Computed properties of V6CSb (R-3)

V6CSb was derived from Ti6CSb (R-3) by replacing Ti by V.

Structure relaxed by r2SCAN in a DFT program. Relaxed separately: the hybrid HSE06, PBEsol and the machine-learned potential MACE-MPA-0.

Computing times, on virtual CPUs of a shared AMD EPYC server
Method | k-points | One run
r2SCAN | 8×8×8 | 62 s on 1 CPU
PBEsol | 8×8×8 | 45 s on 1 CPU
r2SCAN+SOC | 8×8×8 | 68 s on 2 CPUs
HSE06 | 7×7×7 | 43 s on 6 CPUs
HISS | 7×7×7 | 57 s on 6 CPUs
MACE-MPA-0 | n/a | under 1 s on 1 CPU
PBEsol+DMFT (w2dynamics) | 8×8×8 | not given
One run is the wall time to compute the 8-atom cell from scratch, at fixed geometry with those k-points, plus any analysis of its bands, orbitals and charges, which differs between methods. DMFT's k-points and times are for primitive cells, which can have fewer atoms, and one run covers its bands and all the iterations of its loop.

A machine-learned potential finds that this structure, once disturbed, distorts and gains at least 44 meV per atom. The formation energy's elemental references include diamond-cubic C. HSE06 tends to make a metal's bands too wide and its moments too large, so a GGA is often nearer to measurement. The density of states is a broadened average over interpolated bands, and can be 20% or more from the value at the Fermi level itself.

Property | Method and value
Formation energy (eV/atom) | r2SCAN gives −0.163, HSE06 gives −0.198, PBEsol gives −0.152, MACE-MPA-0 gives −0.163
Volume per atom (Å³) | r2SCAN gives 13.28, HSE06 gives 12.97, PBEsol gives 13.01, MACE-MPA-0 gives 13.39
Density of states at E_F (states/eV per atom) | r2SCAN gives 0.89, HSE06 gives 0.57, PBEsol gives 0.93

It has no band gap in r2SCAN, and the states at the Fermi level are mainly V d. It has none in HSE06 or HISS either. Dynamical mean-field theory (PBEsol+DMFT in w2dynamics; U = 4.9 eV and J = 0.64 eV on V d; a static U of 2 eV on Sb p) describes the paramagnet at 600 K. Such results depend on U and J, and some true Mott insulators stay metals. The paramagnet is a Fermi liquid. It has a mass enhancement of 1.3 and no large unscreened d moment.

At 0 K, MACE-MPA-0 finds it unstable against strain.

The crystal is trigonal (R-3). Its primitive cell in POSCAR format:
V6CSb
1.0
3.6724 2.1202 2.2748
-3.6724 2.1202 2.2748
0 -4.2405 2.2748
C V Sb
1 6 1
Direct
0 0 0
0.0754 0.6333 0.7908
0.9246 0.3667 0.2092
0.6333 0.7908 0.0754
0.3667 0.2092 0.9246
0.7908 0.0754 0.6333
0.2092 0.9246 0.3667
0.5 0.5 0.5